Orthorhombic Tb2Fe3Ge2Si3 from first principles

The starting structure is that of Dy2Co3Si5 (Ibam), with Dy replaced by Tb, Co replaced by Fe, and the Si on one of its sites replaced by Ge.

Method
VASP relaxed the atoms and the lattice in PBE, with PBE PAW potentials (Si, Fe_pv, Ge_d, Tb_3), a 520 eV cutoff, Gaussian smearing of 0.1 eV and 5×5×5 k-points along the computed cell's own vectors. The spins are collinear and spin–orbit coupling is left out, so no moment has an orbital part. An atom's moment is the part within a sphere round it, so the atoms' moments needn't add up to the cell's.

Computing times, on virtual CPUs of a shared Intel Xeon server
Method | k-points | Work | Runs | Total CPU time
PBE (VASP) | 5×5×5 | 1 cell of 20 atoms, relaxed | 4 | 8.8 h
A total includes any relaxation, mostly from another method's geometry, and further runs for band edges, spin states, other properties or references, whose cells and meshes can differ.

The 4f electrons of Tb are frozen in the core, as in Tb³⁺, so no computed moment includes theirs. By Hund's rules the free ion has 9 μB, from spin and orbit together, and a crystal's field can lower that. The PBE formation energy is against the pure elements, each relaxed by the same method, and has no fitted corrections. In a test on known compounds, such values lay typically 0.05 eV per atom from measured enthalpies, and over 0.18 in one case of ten. It doesn't show whether the crystal is stable against other compounds.

Structure
The crystal is orthorhombic, Ibam (No. 72), with a = 9.410 Å, b = 11.956 Å, c = 5.508 Å. These and the sites are of the conventional cell, and the computed one has 20 atoms.

Element | Site | Position | Spin moment in PBE, without the 4f electrons of Tb (μB)
Si | 4b | 0, 1/2, 1/4 | 0.00
Si | 8j | 0.3287, 0.4116, 0 | 0.00
Fe | 4a | 0, 0, 1/4 | 0.00
Fe | 8j | 0.0943, 0.3601, 0 | 0.00
Ge | 8g | 0, 0.2125, 1/4 | 0.00
Tb | 8j | 0.2700, 0.1364, 0 | 0.00

Results
Net spin moment of the 20-atom cell, without the 4f electrons of Tb: PBE gives 0.00 μB
Formation energy: PBE gives −0.584 eV/atom
Volume: PBE gives 15.49 Å³ per atom

In PBE the state given has no atom with a moment of 0.1 μB or more, and no gap or one of under 0.1 eV. Its spins started with sizes of 3 μB on Fe. The crystal was first relaxed from a start with parallel spins, and two other patterns of signs were then tried at that geometry. Both ended with much the same moments as the first. An order that wasn't tried may lie lower. The relaxation kept the symmetry of the atoms and their starting spins. Any distortions of under 0.02 Å were then averaged out.